Relaxed structures: CuAsS

Films of CuAsS with (010) faces were cut to different thicknesses. Each has the bulk's composition, and bare surfaces. The in-plane lattice was held at the bulk's, and all atoms relaxed.

CuAsS (Pnma), relaxed in PBE (Quantum ESPRESSO):
{"group": "Pnma", "cell": {"a": 11.439, "b": 3.828, "c": 5.468}, "sites": [["As", "4c", 0.014, 0.75, 0.6515], ["Cu", "4c", 0.1759, 0.75, 0.9374], ["S", "4c", 0.1689, 0.25, 0.1711]]}

The (010) surface of CuAsS (Pnma), 3.8 Å film, relaxed in PBE (Quantum ESPRESSO):
12
Lattice="5.4665 0 0 0 11.4359 0 0 0 14.9147" pbc="T T F"
S 3.542 4.04 6.38
S 4.658 9.758 6.38
As 3.428 0.238 6.508
As 4.772 5.956 6.508
Cu 4.64 2.282 7.185
Cu 3.559 8 7.185
Cu 1.907 3.436 7.73
Cu 0.826 9.154 7.73
As 0.694 5.48 8.406
As 2.039 11.198 8.406
S 0.809 1.678 8.535
S 1.924 7.395 8.535

The (010) surface of CuAsS (Pnma), 5.7 Å film, relaxed in PBE (Quantum ESPRESSO):
18
Lattice="5.4665 0 0 0 11.4359 0 0 0 16.8294" pbc="T T F"
S 3.622 3.957 6.37
S 4.578 9.675 6.37
As 3.582 0.134 7.095
Cu 4.762 2.261 7.087
As 4.617 5.852 7.095
Cu 3.437 7.979 7.087
S 1.013 1.82 8.415
Cu 2.697 3.301 8.415
As 1.175 5.288 8.415
S 1.72 7.538 8.415
Cu 0.036 9.019 8.415
As 1.558 11.006 8.415
As 3.582 0.134 9.734
Cu 4.762 2.261 9.742
As 4.617 5.852 9.734
Cu 3.437 7.979 9.742
S 3.622 3.957 10.459
S 4.578 9.675 10.459

The (010) surface of CuAsS (Pnma), 7.7 Å film, relaxed in PBE (Quantum ESPRESSO):
24
Lattice="5.4665 0 0 0 11.4359 0 0 0 18.7441" pbc="T T F"
As 3.418 0.15 6.354
S 3.485 3.994 6.444
As 4.782 5.868 6.354
S 4.715 9.712 6.444
Cu 4.598 2.163 7.064
Cu 3.601 7.881 7.064
As 0.763 5.549 8.312
As 1.97 11.267 8.312
S 0.928 1.903 8.354
Cu 2.437 3.764 8.447
S 1.805 7.621 8.354
Cu 0.296 9.482 8.447
Cu 5.17 1.953 10.297
Cu 3.029 7.671 10.297
As 3.497 0.169 10.432
S 3.661 3.815 10.39
As 4.703 5.887 10.432
S 4.538 9.533 10.39
Cu 1.865 3.555 11.68
Cu 0.868 9.272 11.68
S 0.752 1.724 12.3
S 1.981 7.442 12.3
As 0.685 5.568 12.39
As 2.049 11.286 12.39
